Crystal record: Ti4Bi2O9 (Pbam)

The starting structure is that of Bi2Al4O9 (Pbam), with Al replaced by Ti.

How was it computed?
Structure relaxed by r2SCAN in our DFT code. Also run on that structure: the hybrid HSE06 (our DFT code). Relaxed separately: PBEsol (our DFT code) and the machine-learned potential MACE-MPA-0.

Computing times, on virtual CPUs of a shared AMD EPYC server
Method | k-points | One run
r2SCAN (our DFT code) | 4×4×5 | 1.9 min on 6 CPUs
r2SCAN (VASP) | 4×4×5 | not given
PBEsol (our DFT code) | 4×4×5 | 1.8 min on 2 CPUs
MS-B86bl (VASP) | 4×4×5 | not given
r2SCAN+rVV10 (our DFT code) | 4×4×5 | 1.9 min on 12 CPUs
HSE06 (our DFT code) | 4×4×5 | 3.1 min on 16 CPUs
MACE-MPA-0 | n/a | under 1 s on 1 CPU
PBEsol+DMFT (w2dynamics) | 6×4×4 | not given
One run is the wall time to compute the 30-atom cell from scratch, at fixed geometry with those k-points, plus any analysis of its bands, orbitals and charges, which differs between methods. DMFT's k-points and times are for primitive cells, which can have fewer atoms, and one run covers its bands and all the iterations of its loop.

HSE06 tends to make a metal's bands too wide and its moments too large, so a GGA is often nearer to measurement. The density of states is a broadened average over interpolated bands, and can be 20% or more from the value at the Fermi level itself. The spins were started parallel, and another order may lie lower.

Where are the atoms?
The crystal is orthorhombic, Pbam (No. 55), with a = 8.046 Å, b = 8.697 Å, c = 6.036 Å. Its sites are O 4g (0.153, 0.467, 0), 4h (0.153, 0.429, 1/2), 8i (0.410, 0.213, 0.264), 2b (0, 0, 1/2); Ti 4h (0.361, 0.334, 1/2), 4f (0, 1/2, 0.245); Bi 4g (0.116, 0.130, 0).

What does the calculation predict?
Property | r2SCAN | HSE06 | PBEsol | MACE-MPA-0
Formation energy (eV/atom) | −2.547 | n/a | −2.410 | −2.499
Spin moment per atom (μB) | 0.02 | 0.00 | 0.03 | n/a
Volume per atom (Å³) | 14.08 | n/a | 13.83 | 14.12
Density of states within 0.4 eV of E_F (states/eV per atom) | 0.34 | 0.16 | 0.41 | n/a
Highest phonon at Γ (cm⁻¹) | n/a | n/a | 814 | 678

It has no band gap in r2SCAN. It has none in HSE06 either. Dynamical mean-field theory (PBEsol+DMFT in w2dynamics; U = 4.6 eV and J = 0.57 eV on Ti d; a static U of 8 eV on O p) describes the paramagnet at 600 K. Such results depend on U and J, and some true Mott insulators stay metals. The paramagnet is a Fermi liquid. It has a mass enhancement of 1.0 and no large unscreened d moment.

What is known of its stability?
At 0 K, PBEsol finds a vibration that is very soft or unstable.